Relaxed structures: Ni4GeSi3

Hydrostatic pressure was applied to Ni4GeSi3. The atoms and the lattice relaxed at each pressure.

Ni4GeSi3 (Pm), at 4 GPa, relaxed in PBE (VASP):
{"group": "Pm", "cell": {"a": 5.217, "b": 3.346, "c": 5.638, "beta": 90.08}, "sites": [["Ge", "1b", 0.8188, 0.5, 0.4144], ["Ni", "1a", 0.0157, 0, 0.1801], ["Ni", "1a", 0.4987, 0, 0.3089], ["Ni", "1b", 0.4876, 0.5, 0.6937], ["Ni", "1b", 0.9938, 0.5, 0.8155], ["Si", "1a", 0.1835, 0, 0.5875], ["Si", "1a", 0.6809, 0, 0.9189], ["Si", "1b", 0.3211, 0.5, 0.081]]}

Ni4GeSi3 (Pm), at 8 GPa, relaxed in PBE (VASP):
{"group": "Pm", "cell": {"a": 5.182, "b": 3.328, "c": 5.583, "beta": 90.09}, "sites": [["Ge", "1b", 0.8199, 0.5, 0.4136], ["Ni", "1a", 0.0165, 0, 0.1793], ["Ni", "1a", 0.4997, 0, 0.3103], ["Ni", "1b", 0.4869, 0.5, 0.6924], ["Ni", "1b", 0.9927, 0.5, 0.8164], ["Si", "1a", 0.1823, 0, 0.5882], ["Si", "1a", 0.6798, 0, 0.9182], ["Si", "1b", 0.3222, 0.5, 0.0817]]}

Ni4GeSi3 (Pm), at 16 GPa, relaxed in PBE (VASP):
{"group": "Pm", "cell": {"a": 5.116, "b": 3.299, "c": 5.492, "beta": 90.12}, "sites": [["Ge", "1b", 0.8217, 0.5, 0.412], ["Ni", "1a", 0.018, 0, 0.1779], ["Ni", "1a", 0.5014, 0, 0.3123], ["Ni", "1b", 0.4856, 0.5, 0.6903], ["Ni", "1b", 0.9909, 0.5, 0.8179], ["Si", "1a", 0.1803, 0, 0.5898], ["Si", "1a", 0.6779, 0, 0.9167], ["Si", "1b", 0.3241, 0.5, 0.0831]]}
